Zr6FeMg5 (Immm)

This crystal was modelled from Zr6FeZn5 (Immm) by replacing Zn by Cd, then replacing Cd by Mg.

Method
The DFT code relaxed the cell in PBEsol, with the DFT code's soft PAW datasets, plane waves to 420 eV, Gaussian smearing of 0.1 eV. That geometry also served for the hybrid HSE06. A copy was also relaxed with the machine-learned potential PET-OMat-S.

Computing times, on virtual CPUs of a shared AMD EPYC server
Method | k-points | One run
PBEsol | 7×7×7 | 76 s on 1 CPU
r2SCAN | 7×7×7 | 70 s on 1 CPU
HSE06 | 7×7×7 | 50 s on 16 CPUs
PET-OMat-S | n/a | under 1 s on 1 CPU
One run is the wall time to compute the 12-atom cell from scratch, at fixed geometry with those k-points, plus any analysis of its bands, orbitals and charges, which differs between methods.

The properties listed below are for a state with no moment on Fe. HSE06 tends to make a metal's bands too wide and its moments too large, so a GGA is often nearer to measurement. The density of states is a broadened average over interpolated bands, and can be 20% or more from the value at the Fermi level itself.

Structure
The crystal is orthorhombic (Immm). Its primitive cell in fractional coordinates:
a, b, c = 4.866, 7.085, 8.335 Å; α, β, γ = 115.15°, 106.97°, 90°
Fe 0.5 0 0
Mg 0.5 0.5 0
Mg 0.808 0.808 0.616
Mg 0.192 0.192 0.384
Mg 0.1669 0.6669 0.3338
Mg 0.8331 0.3331 0.6662
Zr 0 0.2221 0
Zr 0 0.7779 0
Zr 0.6436 0.9263 0.2873
Zr 0.3564 0.0737 0.7127
Zr 0.6436 0.361 0.2873
Zr 0.3564 0.639 0.7127

Stability
At 0 K, PET-OMat-S finds no imaginary vibration in a supercell of 24 atoms. In PBEsol it is unstable against its elements.

Properties
Property | Method and value
Formation energy (eV/atom) | PBEsol gives 0.074, PET-OMat-S gives 0.075
Volume per atom (Å³) | PBEsol gives 20.52, PET-OMat-S gives 21.33
Bulk modulus (GPa) | PBEsol gives 66, PET-OMat-S gives 72
Density of states within 0.4 eV of E_F (states/eV per atom) | PBEsol gives 0.89, HSE06 gives 0.54
Shear modulus (GPa) | PBEsol gives 27, PET-OMat-S gives 27
Debye temperature from elasticity (K) | PBEsol gives 284, PET-OMat-S gives 290

It has no band gap in PBEsol, and the states at the Fermi level are mainly Zr d. It has none in HSE06 either.